Relaxed structures from a DFT study of interstitial Mo in SiC (F-43m)

They can include metastable forms and reference structures, such as a clean host or a free molecule. Learned potentials proposed many of the starting structures, and made any amorphous part.

A periodic cell (C36MoSi36, charge +1, net moment 1 μB), relaxed in HSE06:
73
Lattice="0 -4.3567 8.7134 8.7134 0 4.3567 -4.3567 8.7134 0" pbc="T T T"
C 1.091 1.081 1.08
C -1.091 3.266 1.083
Si 2.204 0.006 2.142
Si -2.172 4.398 2.125
Si 0.001 2.18 2.16
Si 2.184 4.35 2.183
Si 0.013 6.539 2.171
C 1.161 -1.162 3.187
C -1.128 1.101 3.194
C -1.077 5.44 3.243
C 3.251 1.075 3.263
C 1.086 3.254 3.255
C 3.264 5.447 3.264
C 1.087 7.625 3.263
Si 0.135 -0.157 4.228
Si 4.346 -0.012 4.347
Si 2.175 2.18 4.338
Si 0.009 4.352 4.332
Si 2.173 6.536 4.347
Si 6.538 2.14 4.39
Si 4.32 4.372 4.372
Si -2.143 6.501 4.357
C 3.272 -1.104 5.443
Mo -1.097 1.126 5.442
C 5.418 1.075 5.444
C -1.106 3.307 5.412
C 3.231 3.28 5.43
C -3.263 5.445 5.44
C 1.086 5.446 5.436
C 5.442 5.46 5.407
C 3.261 7.62 5.434
C 1.159 1.082 5.467
Si 2.197 -0.023 6.549
Si 6.508 -0.019 6.518
Si 4.301 2.176 6.488
Si -2.178 4.357 6.533
Si 2.197 4.4 6.524
Si 0.003 6.528 6.533
Si 4.348 6.521 6.493
Si 0.013 -2.198 6.554
Si 0.215 2.25 6.744
C 5.337 3.377 7.509
C 1.098 -1.101 7.629
C 5.438 -1.095 7.624
C 3.264 1.092 7.623
C -3.257 3.266 7.62
C -1.084 5.444 7.623
C 3.261 5.479 7.613
C -1.05 1.091 7.7
C 1.181 3.362 7.713
Si 6.335 2.304 8.491
Si 2.182 -2.185 8.711
Si 6.517 -2.178 8.711
Si 0.031 -0.016 8.734
Si 4.345 -0.007 8.699
Si -2.171 2.199 8.712
Si 0.001 4.397 8.743
Si 4.321 4.407 8.715
Si 2.225 2.178 8.759
C 5.442 -3.255 9.822
C 7.626 -1.156 9.819
C 3.264 -1.094 9.802
C 1.11 1.088 9.813
C 5.385 1.114 9.764
C -1.071 3.274 9.791
C 3.281 3.291 9.819
Si 4.322 -2.201 10.889
Si 4.357 2.192 10.899
Si 2.176 4.365 10.903
Si 6.44 -0.169 11.055
C 7.626 -3.276 11.994
C 5.367 -1.16 12.06
Si 4.361 4.347 13.068

A periodic cell (C36MoSi36, charge +2, net moment 2 μB), relaxed in HSE06:
73
Lattice="0 -4.3567 8.7134 8.7134 0 4.3567 -4.3567 8.7134 0" pbc="T T T"
C 1.096 1.085 1.082
C -1.091 3.261 1.086
Si 2.206 0.001 2.139
Si -2.172 4.412 2.11
Si 0.015 2.186 2.162
Si 0.014 6.542 2.17
C 1.164 -1.175 3.182
C -1.095 1.091 3.221
C -1.075 5.438 3.24
C 3.243 1.07 3.27
C 1.09 3.266 3.251
C 3.274 5.449 3.257
C 1.087 7.626 3.266
Si 0.144 -0.159 4.209
Si 2.162 2.182 4.331
Si 0.022 4.37 4.325
Si 2.179 6.54 4.345
Si 4.346 -0.014 4.352
Si 6.54 2.107 4.42
Si 4.314 4.366 4.37
Si -2.139 6.496 4.355
C 3.26 -1.097 5.441
C 1.077 1.079 5.438
C -1.088 3.311 5.421
C 3.221 3.271 5.431
C -3.259 5.438 5.436
C 1.088 5.455 5.433
C 5.44 5.46 5.395
C 3.268 7.621 5.437
Mo -1.22 1.073 5.46
C 5.423 1.059 5.469
Si 4.358 -2.177 6.531
Si 2.176 -0.018 6.538
Si 6.52 -0.03 6.528
Si 4.299 2.173 6.49
Si -2.175 4.373 6.541
Si 2.193 4.401 6.521
Si 4.346 6.514 6.488
Si 0.033 -2.216 6.565
Si 0.153 2.323 6.681
C 5.336 3.391 7.491
C 1.101 -1.1 7.63
C 5.442 -1.091 7.631
C 3.246 1.095 7.609
C -3.252 3.273 7.613
C -1.08 5.452 7.625
C 3.258 5.48 7.613
C -1.056 1.076 7.692
C 1.166 3.353 7.699
Si 6.414 2.416 8.471
Si 2.193 -2.18 8.716
Si 6.509 -2.187 8.71
Si 0.043 -0.021 8.744
Si 4.344 0.006 8.693
Si -2.181 2.205 8.711
Si 2.213 2.179 8.749
Si -4.347 4.348 8.715
Si -0.001 4.398 8.742
Si 4.315 4.405 8.713
C 5.383 1.165 9.723
C 5.442 -3.255 9.826
C 7.645 -1.163 9.825
C 3.276 -1.085 9.806
C 1.107 1.091 9.81
C -1.07 3.271 9.786
C 3.272 3.293 9.811
Si 4.317 -2.209 10.891
Si 2.192 0.003 10.891
Si 4.357 2.204 10.888
Si 2.174 4.361 10.903
Si 6.563 -0.3 11.195
C 7.628 -3.281 11.997
C 5.355 -1.198 12.088

A periodic cell (C36MoSi36, charge +3, net moment 1 μB), relaxed in DD-RSH-CAM:
73
Lattice="0 -4.3567 8.7134 8.7134 0 4.3567 -4.3567 8.7134 0" pbc="T T T"
C 1.078 1.066 1.079
C -1.109 3.245 1.079
Si 2.189 -0.007 2.146
Si -0.005 2.171 2.143
Si -2.184 4.378 2.119
Si 0.002 6.529 2.162
C 1.13 -1.147 3.204
C -1.126 1.056 3.217
C 1.067 3.241 3.243
C -1.1 5.429 3.232
C 3.258 5.432 3.25
C 3.245 1.065 3.261
C 1.082 7.609 3.253
Si 0.07 -0.159 4.261
Si 4.341 -0.028 4.334
Si 2.164 2.177 4.313
Si 0.031 4.388 4.298
Si 4.324 4.362 4.349
Si -2.161 6.5 4.343
Si 2.171 6.525 4.334
Si 6.526 2.138 4.366
C 3.264 -1.12 5.429
C 5.415 1.065 5.434
Mo -1.1 1.498 5.43
C 3.205 3.273 5.399
C -1.102 3.403 5.425
C -3.283 5.446 5.423
C 1.088 5.438 5.434
C 5.439 5.446 5.402
C 3.259 7.608 5.42
C 1.115 1.058 5.453
Si 4.253 2.165 6.43
Si -0.003 -2.199 6.542
Si 2.2 -0.072 6.544
Si 6.492 -0.066 6.485
Si 2.197 4.39 6.518
Si -0.01 6.507 6.519
Si 4.348 6.516 6.491
Si -2.221 4.396 6.562
Si 0.418 2.034 6.944
C 5.301 3.353 7.477
C 1.089 -1.124 7.622
C 5.426 -1.117 7.608
C 3.257 1.075 7.615
C -3.26 3.256 7.619
C -1.083 5.432 7.626
C 3.262 5.472 7.61
C -1.067 1.064 7.651
C 1.22 3.355 7.747
Si 6.103 2.029 8.282
Si 2.174 -2.208 8.716
Si 6.507 -2.189 8.696
Si 0.027 -0.059 8.739
Si 4.317 -0.068 8.685
Si -2.181 2.197 8.717
Si -0.001 4.381 8.747
Si 4.317 4.39 8.707
Si 2.263 2.169 8.8
C 5.446 -3.261 9.818
C 3.253 -1.115 9.8
C 7.614 -1.091 9.797
C 1.097 1.074 9.798
C 5.4 1.064 9.776
C -1.078 3.26 9.787
C 3.304 3.28 9.832
Si 4.325 -2.211 10.888
Si 2.178 -0.02 10.884
Si 4.35 2.187 10.913
Si 2.171 4.354 10.901
Si 6.447 -0.153 10.97
C 7.615 -3.276 11.977
C 5.387 -1.145 12.023
Si 4.347 4.346 13.061

A periodic cell (C36MoSi36, charge +1, net moment 1 μB), relaxed in DD-RSH-CAM:
73
Lattice="0 -4.3567 8.7134 8.7134 0 4.3567 -4.3567 8.7134 0" pbc="T T T"
C 1.091 1.081 1.08
C -1.091 3.266 1.083
Si 2.204 0.006 2.142
Si -2.172 4.398 2.125
Si 0.001 2.18 2.16
Si 2.184 4.35 2.183
Si 0.013 6.539 2.171
C 1.162 -1.162 3.186
C -1.128 1.1 3.195
C -1.077 5.439 3.244
C 3.251 1.075 3.263
C 1.086 3.253 3.256
C 3.264 5.446 3.264
C 1.087 7.625 3.263
Si 0.135 -0.156 4.23
Si 4.347 -0.011 4.348
Si 2.175 2.18 4.338
Si 0.009 4.352 4.333
Si 2.173 6.536 4.347
Si 6.538 2.141 4.39
Si 4.321 4.372 4.372
Si -2.143 6.501 4.357
C 3.273 -1.104 5.443
Mo -1.096 1.126 5.442
C 5.419 1.074 5.445
C -1.106 3.307 5.413
C 3.231 3.28 5.43
C -3.263 5.445 5.44
C 1.086 5.446 5.436
C 5.442 5.46 5.407
C 3.261 7.621 5.434
C 1.16 1.082 5.467
Si 2.197 -0.023 6.549
Si 6.508 -0.018 6.519
Si 4.302 2.176 6.488
Si -2.178 4.357 6.533
Si 2.197 4.4 6.524
Si 0.004 6.528 6.533
Si 4.348 6.521 6.493
Si 0.013 -2.197 6.553
Si 0.215 2.25 6.742
C 5.337 3.377 7.509
C 1.098 -1.101 7.628
C 5.438 -1.095 7.624
C 3.264 1.091 7.623
C -3.257 3.266 7.62
C -1.084 5.445 7.623
C 3.261 5.479 7.613
C -1.051 1.091 7.699
C 1.181 3.363 7.713
Si 6.335 2.304 8.493
Si 2.182 -2.185 8.711
Si 6.517 -2.178 8.711
Si 0.031 -0.015 8.733
Si 4.346 -0.007 8.7
Si -2.171 2.199 8.712
Si 0 4.396 8.743
Si 4.321 4.407 8.715
Si 2.225 2.178 8.759
C 5.442 -3.255 9.822
C 7.626 -1.156 9.819
C 3.264 -1.094 9.802
C 1.109 1.088 9.813
C 5.384 1.113 9.765
C -1.071 3.274 9.791
C 3.281 3.291 9.819
Si 4.322 -2.201 10.889
Si 4.357 2.192 10.899
Si 2.176 4.365 10.903
Si 6.44 -0.168 11.053
C 7.626 -3.276 11.993
C 5.366 -1.161 12.059
Si 4.361 4.347 13.067

A periodic cell (C36MoSi36, charge +2, net moment 2 μB), relaxed in DD-RSH-CAM:
73
Lattice="0 -4.3567 8.7134 8.7134 0 4.3567 -4.3567 8.7134 0" pbc="T T T"
Si -4.348 8.705 0.001
C 1.095 1.085 1.082
C -1.091 3.261 1.086
Si 2.205 0.002 2.14
Si -2.172 4.411 2.112
Si 0.015 2.186 2.162
Si 0.014 6.542 2.171
C 1.165 -1.176 3.182
C -1.095 1.09 3.219
C -1.075 5.438 3.241
C 3.243 1.071 3.27
C 1.091 3.266 3.251
C 3.274 5.449 3.257
C 1.088 7.626 3.266
Si 0.143 -0.159 4.209
Si 2.162 2.183 4.331
Si 0.022 4.369 4.326
Si 2.179 6.539 4.345
Si 4.346 -0.014 4.352
Si 6.54 2.108 4.42
Si 4.315 4.367 4.37
Si -2.14 6.497 4.356
C 3.261 -1.097 5.441
C 1.079 1.079 5.438
C -1.088 3.312 5.422
C 3.222 3.271 5.431
C -3.26 5.438 5.437
C 1.088 5.454 5.433
C 5.441 5.46 5.396
C 3.268 7.621 5.437
Mo -1.218 1.074 5.46
C 5.424 1.059 5.469
Si 4.358 -2.177 6.531
Si 2.176 -0.017 6.538
Si 6.52 -0.031 6.528
Si 4.3 2.172 6.491
Si -2.176 4.373 6.542
Si 2.193 4.4 6.521
Si 4.346 6.514 6.489
Si 0.032 -2.215 6.564
Si 0.153 2.323 6.68
C 5.336 3.39 7.491
C 1.101 -1.1 7.63
C 5.442 -1.091 7.631
C 3.247 1.094 7.609
C -3.253 3.273 7.613
C -1.081 5.452 7.625
C 3.258 5.479 7.613
C -1.057 1.077 7.692
C 1.166 3.353 7.7
Si 6.415 2.414 8.472
Si 2.192 -2.179 8.716
Si 6.509 -2.187 8.709
Si 0.042 -0.021 8.742
Si 4.345 0.006 8.693
Si -2.181 2.206 8.711
Si 2.213 2.178 8.748
Si -0.002 4.397 8.742
Si 4.315 4.404 8.713
C 5.383 1.163 9.725
C 5.442 -3.256 9.825
C 7.644 -1.164 9.824
C 3.276 -1.084 9.806
C 1.107 1.091 9.81
C -1.071 3.271 9.786
C 3.271 3.292 9.811
Si 4.317 -2.208 10.89
Si 2.192 0.003 10.891
Si 4.358 2.203 10.889
Si 2.174 4.361 10.903
Si 6.562 -0.298 11.193
C 7.628 -3.281 11.996
C 5.355 -1.198 12.088

A periodic cell (C36MoSi36, charge +4), relaxed in HSE06:
73
Lattice="0 -4.3567 8.7134 8.7134 0 4.3567 -4.3567 8.7134 0" pbc="T T T"
C 1.111 1.055 1.085
C -1.102 3.258 1.081
Si 0.07 2.221 2.088
Si -2.175 4.373 2.143
Si 2.225 -0.022 2.155
Si 0.021 6.517 2.177
C -1.084 1.061 3.031
C 1.23 -1.25 3.183
C 3.261 1.06 3.271
C 1.101 3.233 3.261
C -1.043 5.371 3.252
C 3.262 5.423 3.266
C 1.086 7.608 3.275
Si 4.348 -0.022 4.349
Si 2.196 2.168 4.329
Si 0.044 4.33 4.332
Si 2.167 6.509 4.345
Si 6.531 2.146 4.376
Si 4.331 4.342 4.368
Si -2.069 6.416 4.352
Si 4.351 8.704 4.369
Si 0.472 -0.482 4.548
Mo -1.09 1.081 4.827
C 3.265 -1.116 5.449
C 5.421 1.083 5.446
C 3.235 3.254 5.439
C -3.268 5.433 5.447
C 1.081 5.425 5.441
C 5.44 5.429 5.417
C 3.268 7.596 5.435
C 1.081 1.059 5.461
C -1.096 3.236 5.461
Si 6.46 -0.085 6.445
Si 4.311 2.168 6.509
Si 2.176 4.365 6.524
Si -0.004 6.506 6.536
Si 4.349 6.496 6.5
Si 0.023 -2.217 6.606
Si 2.216 -0.05 6.596
Si -2.202 4.371 6.603
Si 0.061 2.217 6.702
C 5.3 3.4 7.539
C 5.427 -1.09 7.625
C 3.269 1.091 7.638
C -3.271 3.26 7.646
C -1.076 5.428 7.633
C 3.22 5.497 7.612
C 1.096 -1.109 7.653
C -1.087 1.081 7.65
C 1.134 3.294 7.666
Si 2.202 -2.199 8.726
Si 6.488 -2.179 8.701
Si 0.019 -0.011 8.739
Si 4.337 -0.022 8.702
Si -2.186 2.186 8.737
Si 2.195 2.168 8.745
Si 0.01 4.361 8.74
Si 4.245 4.451 8.713
Si 6.059 2.641 8.91
C 5.45 -3.266 9.817
C 3.281 -1.1 9.809
C 7.633 -1.083 9.817
C 1.101 1.076 9.807
C 5.457 1.095 9.814
C -1.063 3.246 9.795
C 3.271 3.273 9.815
Si 4.343 -2.206 10.894
Si 2.191 -0.012 10.885
Si 2.165 4.35 10.91
Si 4.318 2.203 10.955
Si 6.481 -0.059 11.059
C 7.616 -3.282 11.994
C 5.406 -1.14 12.018

A periodic cell (C36MoSi36, charge +3, atomic moments summing to 0.8 μB), relaxed in HSE06:
73
Lattice="0 -4.3567 8.7134 8.7134 0 4.3567 -4.3567 8.7134 0" pbc="T T T"
C 1.078 1.065 1.079
C -1.109 3.246 1.079
Si 2.189 -0.008 2.146
Si -0.005 2.171 2.143
Si -2.185 4.378 2.119
Si 0.002 6.529 2.162
C 1.13 -1.146 3.204
C -1.127 1.056 3.216
C 1.067 3.241 3.243
C -1.1 5.429 3.232
C 3.258 5.433 3.25
C 3.245 1.065 3.261
C 1.082 7.609 3.253
Si 0.071 -0.16 4.26
Si 4.341 -0.029 4.334
Si 2.165 2.177 4.313
Si 0.03 4.388 4.298
Si 4.324 4.362 4.349
Si -2.161 6.499 4.343
Si 2.171 6.525 4.334
Si 6.526 2.138 4.366
C 3.264 -1.12 5.429
C 5.415 1.065 5.433
Mo -1.099 1.498 5.431
C 3.205 3.273 5.399
C -1.102 3.403 5.425
C -3.282 5.447 5.424
C 1.087 5.438 5.433
C 5.439 5.447 5.402
C 3.259 7.608 5.42
C 1.115 1.058 5.454
Si 4.253 2.165 6.429
Si -0.003 -2.199 6.542
Si 2.201 -0.072 6.544
Si 6.491 -0.067 6.484
Si 2.197 4.391 6.518
Si -0.01 6.507 6.518
Si 4.348 6.516 6.491
Si -2.221 4.396 6.561
Si 0.419 2.034 6.945
C 5.301 3.353 7.477
C 1.089 -1.124 7.622
C 5.425 -1.116 7.608
C 3.257 1.075 7.615
C -3.26 3.256 7.618
C -1.083 5.432 7.626
C 3.262 5.473 7.61
C -1.065 1.064 7.651
C 1.221 3.355 7.747
Si 6.101 2.03 8.281
Si 2.174 -2.208 8.716
Si 6.507 -2.189 8.696
Si 0.028 -0.059 8.74
Si 4.316 -0.068 8.684
Si -2.181 2.197 8.718
Si 0 4.381 8.746
Si 4.317 4.39 8.707
Si 2.263 2.168 8.8
C 5.446 -3.261 9.818
C 3.253 -1.115 9.8
C 7.614 -1.09 9.797
C 1.097 1.073 9.798
C 5.399 1.063 9.775
C -1.077 3.26 9.787
C 3.304 3.28 9.832
Si 4.325 -2.211 10.888
Si 2.178 -0.02 10.885
Si 4.35 2.187 10.913
Si 2.171 4.354 10.901
Si 6.447 -0.153 10.97
C 7.615 -3.275 11.977
C 5.387 -1.144 12.023
Si 4.347 4.346 13.06

A periodic cell (C36MoSi36, charge +2), relaxed in HSE06:
73
Lattice="0 -4.3567 8.7134 8.7134 0 4.3567 -4.3567 8.7134 0" pbc="T T T"
C 1.077 1.064 1.076
C -1.106 3.253 1.077
Si 2.19 -0.001 2.146
Si -0.015 2.168 2.143
Si -2.182 4.384 2.119
Si 2.175 4.334 2.174
Si 0.003 6.527 2.166
C 1.133 -1.143 3.205
C -1.147 1.064 3.18
C 1.068 3.236 3.245
C -1.094 5.426 3.238
C 3.244 1.071 3.261
C 3.256 5.432 3.25
C 1.081 7.611 3.254
Si 0.078 -0.147 4.255
Si 4.338 -0.025 4.334
Si 2.169 2.179 4.326
Si 0.012 4.354 4.318
Si -2.16 6.497 4.346
Si 2.167 6.521 4.334
Si 6.528 2.142 4.367
Si 4.326 4.371 4.353
C 3.268 -1.121 5.431
C 5.411 1.067 5.427
Mo -1.094 1.328 5.435
C -1.099 3.326 5.427
C 3.217 3.284 5.406
C -3.277 5.439 5.428
C 1.083 5.432 5.431
C 5.442 5.454 5.403
C 3.254 7.605 5.415
C 1.155 1.071 5.472
Si 4.265 2.166 6.443
Si 0 -2.199 6.541
Si 2.199 -0.061 6.542
Si 6.492 -0.057 6.485
Si -2.201 4.362 6.542
Si 2.198 4.397 6.519
Si -0.009 6.504 6.519
Si 4.347 6.522 6.491
Si 0.369 2.09 6.891
C 5.311 3.363 7.486
C 1.091 -1.122 7.622
C 5.422 -1.115 7.606
C 3.257 1.075 7.613
C -3.262 3.251 7.615
C -1.088 5.427 7.621
C 3.261 5.478 7.609
C -1.045 1.082 7.688
C 1.21 3.363 7.737
Si 6.151 2.084 8.329
Si 2.171 -2.209 8.71
Si 6.508 -2.182 8.697
Si 4.316 -0.055 8.686
Si 0.027 -0.047 8.736
Si -2.172 2.2 8.718
Si -0.001 4.388 8.746
Si 4.315 4.396 8.707
Si 2.25 2.167 8.786
C 5.442 -3.255 9.818
C 3.247 -1.116 9.795
C 7.617 -1.111 9.8
C 1.1 1.074 9.805
C 5.363 1.074 9.756
C -1.076 3.27 9.793
C 3.291 3.286 9.826
Si 4.321 -2.204 10.887
Si 4.345 2.184 10.899
Si 2.168 4.358 10.898
Si 6.443 -0.142 10.977
C 7.617 -3.277 11.978
C 5.386 -1.138 12.025
Si 4.349 4.34 13.056

A periodic cell (C36MoSi36, charge +1, atomic moments summing to 0.8 μB), relaxed in HSE06:
73
Lattice="0 -4.3567 8.7134 8.7134 0 4.3567 -4.3567 8.7134 0" pbc="T T T"
C 1.091 1.081 1.08
C -1.091 3.266 1.083
Si 2.204 0.006 2.142
Si -2.173 4.398 2.125
Si 0.001 2.18 2.16
Si 2.184 4.35 2.183
Si 0.013 6.539 2.171
C 1.162 -1.162 3.187
C -1.128 1.101 3.193
C -1.077 5.44 3.243
C 3.251 1.075 3.263
C 1.086 3.254 3.255
C 3.264 5.447 3.264
C 1.087 7.625 3.264
Si 0.135 -0.157 4.228
Si 4.346 -0.012 4.348
Si 2.175 2.18 4.338
Si 0.009 4.353 4.332
Si 2.173 6.536 4.347
Si 6.538 2.14 4.39
Si 4.32 4.372 4.372
Si -2.143 6.501 4.357
C 3.273 -1.104 5.443
Mo -1.096 1.126 5.442
C 5.418 1.075 5.444
C -1.106 3.308 5.412
C 3.231 3.281 5.43
C -3.263 5.445 5.44
C 1.086 5.446 5.436
C 5.442 5.46 5.407
C 3.261 7.62 5.434
C 1.161 1.082 5.467
Si 2.197 -0.023 6.549
Si 6.507 -0.018 6.518
Si 4.301 2.176 6.488
Si -2.178 4.357 6.533
Si 2.197 4.4 6.524
Si 0.003 6.527 6.532
Si 4.348 6.521 6.493
Si 0.013 -2.198 6.554
Si 0.216 2.249 6.745
C 5.337 3.377 7.509
C 1.098 -1.101 7.629
C 5.438 -1.095 7.623
C 3.264 1.091 7.623
C -3.257 3.266 7.62
C -1.084 5.445 7.623
C 3.261 5.479 7.613
C -1.05 1.09 7.702
C 1.181 3.363 7.713
Si 6.334 2.304 8.49
Si 2.182 -2.185 8.711
Si 6.516 -2.179 8.71
Si 0.032 -0.016 8.734
Si 4.345 -0.007 8.699
Si -2.172 2.2 8.713
Si 0.001 4.397 8.743
Si 4.321 4.407 8.714
Si 2.225 2.178 8.759
C 5.442 -3.255 9.822
C 7.626 -1.158 9.819
C 3.264 -1.094 9.802
C 1.11 1.088 9.813
C 5.383 1.114 9.764
C -1.071 3.274 9.792
C 3.281 3.292 9.819
Si 4.322 -2.201 10.889
Si 4.356 2.192 10.899
Si 2.176 4.365 10.903
Si 6.44 -0.17 11.056
C 7.626 -3.276 11.994
C 5.366 -1.16 12.06
Si 4.361 4.347 13.068

A periodic cell (C36MoSi36), relaxed in HSE06:
73
Lattice="0 -4.3567 8.7134 8.7134 0 4.3567 -4.3567 8.7134 0" pbc="T T T"
C 1.095 1.084 1.076
C -1.087 3.266 1.083
Si 2.201 0.004 2.142
Si -2.169 4.388 2.135
Si 0.001 2.177 2.163
Si 2.181 4.354 2.181
Si 0.011 6.541 2.166
C 1.162 -1.167 3.188
C -1.102 1.08 3.175
C -1.071 5.443 3.243
C 3.252 1.073 3.26
C 1.09 3.26 3.256
C 3.26 5.447 3.27
C 1.087 7.625 3.263
Si 0.128 -0.151 4.221
Si 4.346 -0.011 4.349
Si 2.177 2.179 4.342
Si 0.015 4.362 4.34
Si 2.176 6.538 4.35
Si 6.539 2.143 4.389
Si 4.324 4.367 4.373
Si -2.144 6.5 4.357
C 3.273 -1.105 5.443
Mo -1.091 1.096 5.441
C 5.423 1.069 5.445
C 3.243 3.278 5.436
C -1.078 3.353 5.437
C -3.265 5.446 5.444
C 1.097 5.456 5.437
C 5.442 5.452 5.414
C 3.265 7.617 5.433
C 1.174 1.086 5.45
Si 0.006 -2.191 6.548
Si 2.188 -0.013 6.539
Si 6.519 -0.018 6.524
Si 4.316 2.171 6.501
Si -2.174 4.366 6.535
Si 2.198 4.394 6.526
Si 0.005 6.531 6.534
Si 4.35 6.515 6.496
Si 0.16 2.313 6.663
C 5.364 3.35 7.538
C 1.095 -1.097 7.626
C 5.437 -1.097 7.625
C 3.264 1.087 7.623
C -3.26 3.271 7.62
C -1.086 5.455 7.628
C 3.263 5.469 7.614
C -1.073 1.087 7.702
C 1.167 3.35 7.699
Si 6.386 2.311 8.56
Si 2.179 -2.179 8.71
Si 6.518 -2.181 8.712
Si 0.017 -0.004 8.719
Si 4.345 -0.006 8.709
Si -2.172 2.191 8.707
Si 2.213 2.177 8.744
Si -4.352 4.349 8.712
Si -0.001 4.392 8.736
Si 4.328 4.396 8.717
C 5.437 -3.26 9.819
C 7.62 -1.177 9.813
C 3.258 -1.096 9.803
C 1.106 1.09 9.809
C 5.358 1.091 9.796
C -1.075 3.276 9.789
C 3.272 3.288 9.816
Si 4.321 -2.203 10.888
Si 4.353 2.189 10.898
Si 2.174 4.365 10.9
Si 6.41 -0.147 11.035
C 7.625 -3.278 11.994
C 5.367 -1.166 12.057

A periodic cell (C36MoSi36, charge +2, atomic moments summing to 1.5 μB), relaxed in HSE06:
73
Lattice="0 -4.3567 8.7134 8.7134 0 4.3567 -4.3567 8.7134 0" pbc="T T T"
C 1.096 1.085 1.082
C -1.091 3.261 1.086
Si 2.206 0.001 2.139
Si -2.172 4.411 2.111
Si 0.016 2.186 2.161
Si 0.014 6.542 2.17
C 1.164 -1.175 3.182
C -1.095 1.091 3.219
C -1.076 5.438 3.24
C 3.243 1.07 3.27
C 1.091 3.266 3.251
C 3.274 5.449 3.257
C 1.088 7.626 3.266
Si 0.143 -0.159 4.209
Si 2.163 2.183 4.331
Si 0.022 4.37 4.325
Si 2.179 6.54 4.345
Si 4.346 -0.014 4.353
Si 6.54 2.107 4.42
Si 4.314 4.366 4.37
Si -2.14 6.496 4.355
C 3.26 -1.098 5.441
C 1.079 1.079 5.438
C -1.088 3.313 5.421
C 3.221 3.272 5.431
C -3.259 5.438 5.436
C 1.088 5.455 5.433
C 5.44 5.46 5.395
C 3.268 7.621 5.437
Mo -1.221 1.074 5.46
C 5.422 1.059 5.469
Si 4.358 -2.177 6.532
Si 2.177 -0.018 6.538
Si 6.52 -0.03 6.527
Si 4.299 2.173 6.49
Si -2.176 4.373 6.542
Si 2.193 4.401 6.521
Si 4.346 6.514 6.489
Si 0.033 -2.217 6.565
Si 0.153 2.323 6.681
C 5.336 3.391 7.491
C 1.101 -1.1 7.63
C 5.442 -1.091 7.631
C 3.246 1.095 7.609
C -3.252 3.273 7.613
C -1.08 5.452 7.625
C 3.258 5.48 7.613
C -1.056 1.076 7.693
C 1.166 3.352 7.699
Si 6.414 2.416 8.471
Si 2.192 -2.179 8.716
Si 6.509 -2.188 8.709
Si 0.043 -0.021 8.744
Si 4.343 0.006 8.693
Si -2.181 2.206 8.712
Si 2.213 2.179 8.748
Si -4.347 4.348 8.715
Si -0.001 4.397 8.742
Si 4.315 4.405 8.712
C 5.381 1.166 9.723
C 5.442 -3.256 9.826
C 7.645 -1.165 9.825
C 3.276 -1.085 9.806
C 1.108 1.091 9.81
C -1.07 3.271 9.786
C 3.271 3.293 9.81
Si 4.317 -2.208 10.891
Si 2.192 0.003 10.891
Si 4.356 2.204 10.888
Si 2.174 4.361 10.903
Si 6.564 -0.301 11.196
C 7.628 -3.281 11.997
C 5.355 -1.198 12.088

A periodic cell (C36MoSi36, charge +4), relaxed in DD-RSH-CAM:
73
Lattice="0 -4.3567 8.7134 8.7134 0 4.3567 -4.3567 8.7134 0" pbc="T T T"
C 1.111 1.055 1.085
C -1.102 3.258 1.081
Si 0.071 2.221 2.088
Si -2.175 4.373 2.144
Si 2.225 -0.021 2.156
Si 0.021 6.517 2.178
C -1.084 1.061 3.031
C 1.229 -1.249 3.183
C 3.261 1.061 3.271
C 1.101 3.233 3.261
C -1.043 5.371 3.253
C 3.262 5.423 3.266
C 1.086 7.608 3.275
Si 4.348 -0.022 4.349
Si 2.197 2.168 4.328
Si 0.044 4.331 4.332
Si 2.167 6.509 4.346
Si 6.532 2.146 4.376
Si 4.332 4.342 4.368
Si -2.07 6.417 4.352
Si 4.351 8.704 4.37
Si 0.47 -0.479 4.547
Mo -1.09 1.081 4.826
C 3.265 -1.117 5.448
C 5.421 1.083 5.446
C 3.236 3.254 5.439
C -3.268 5.433 5.447
C 1.082 5.425 5.441
C 5.44 5.429 5.418
C 3.268 7.596 5.435
C 1.083 1.06 5.46
C -1.095 3.237 5.46
Si 6.46 -0.085 6.445
Si 4.311 2.168 6.509
Si 2.175 4.365 6.524
Si -0.004 6.505 6.536
Si 4.349 6.496 6.501
Si 0.023 -2.217 6.606
Si 2.216 -0.051 6.596
Si -2.202 4.37 6.602
Si 0.061 2.216 6.702
C 5.3 3.4 7.539
C 5.427 -1.09 7.625
C 3.269 1.091 7.638
C -3.271 3.26 7.646
C -1.077 5.428 7.633
C 3.22 5.496 7.612
C 1.096 -1.109 7.653
C -1.087 1.081 7.653
C 1.134 3.294 7.666
Si 2.202 -2.199 8.726
Si 6.488 -2.179 8.7
Si 0.02 -0.011 8.739
Si 4.337 -0.023 8.702
Si -2.186 2.187 8.738
Si 2.194 2.168 8.745
Si 0.01 4.361 8.74
Si 4.246 4.45 8.713
Si 6.061 2.638 8.908
C 5.45 -3.266 9.816
C 3.281 -1.1 9.809
C 7.633 -1.085 9.815
C 1.101 1.076 9.807
C 5.456 1.095 9.813
C -1.064 3.246 9.796
C 3.27 3.273 9.815
Si 4.343 -2.206 10.894
Si 2.191 -0.011 10.885
Si 2.165 4.35 10.91
Si 4.318 2.203 10.955
Si 6.482 -0.059 11.058
C 7.616 -3.282 11.994
C 5.407 -1.14 12.018
